Computed properties of Rb2TiBr4I2 (C2/m)

The starting structure is a calculated one from the Alexandria database (agm004564742).

Method
HSE06: hybrid DFT (VASP), gave the structure
r2SCAN: meta-GGA DFT (VASP), relaxed for itself
PET-OMAD-S: machine-learned potential, relaxed for itself
MS0: meta-GGA DFT (VASP), at the HSE06 geometry

Computing times, on virtual CPUs of a shared Intel Xeon server
Method | k-points | One run
HSE06 (VASP) | 2×2×2 | 7.4 min on 2 CPUs
r2SCAN (VASP) | 4×4×4 | 3.4 min on 2 CPUs
MS0 (VASP) | 4×4×4 | 11 min on 1 CPU
N12-SX (VASP) | 2×2×2 | 3.1 min on 4 CPUs
PET-OMAD-S | n/a | under 1 s on 1 CPU
One run is the wall time to compute the 9-atom cell from scratch, at fixed geometry with those k-points, plus any analysis of its bands, orbitals and charges, which differs between methods. Semilocal runs correct the energies, forces and stresses of HSE06 (VASP) for a coarse k-mesh, and a single run's time leaves them out.

Spin-orbit coupling is left out of the properties listed below, though the crystal holds I. The formation energy's elemental references include the Br2 molecule and the I2 molecule. MS0 is the first meta-GGA “made simple”. MS0 typically makes a semiconductor's gap 0.6 eV too narrow. The HSE06 k-mesh is coarse, which can put its gap about 0.1 eV off.

Structure
The crystal is monoclinic (C2/m). Its primitive cell in extended XYZ format, in Å:
9
Lattice="6.7918 -3.8558 0.0066 6.7918 3.8558 0.0066 -4.3828 0 6.4056" pbc="T T T"
Ti 0 0 0
Br 3.536 -2.094 5.057
Br 5.664 2.094 1.362
Br 5.664 -2.094 1.362
Br 3.536 2.094 5.057
Rb 0.04 0 4.936
Rb 9.16 0 1.483
I 2.134 0 1.776
I 7.066 0 4.642

Ti has 4 Br at 2.49 and 2 I at 2.78 Å.

Properties
Band gap (eV): HSE06 gives 2.34, r2SCAN gives 1.44, MS0 gives 1.79
Formation energy (eV/atom): HSE06 gives −1.557, r2SCAN gives −1.698, PET-OMAD-S gives −1.488
Volume per atom (Å³): HSE06 gives 37.30, r2SCAN gives 36.15, PET-OMAD-S gives 34.21
Highest TO phonon at Γ (cm⁻¹): PET-OMAD-S gives 257

In HSE06 the gap is nearly direct; the valence edge is mainly I p and Br p; the conduction edge is mainly Ti d.

Stability
At 0 K, PBEsol in the program GPAW finds almost no stiffness against one strain.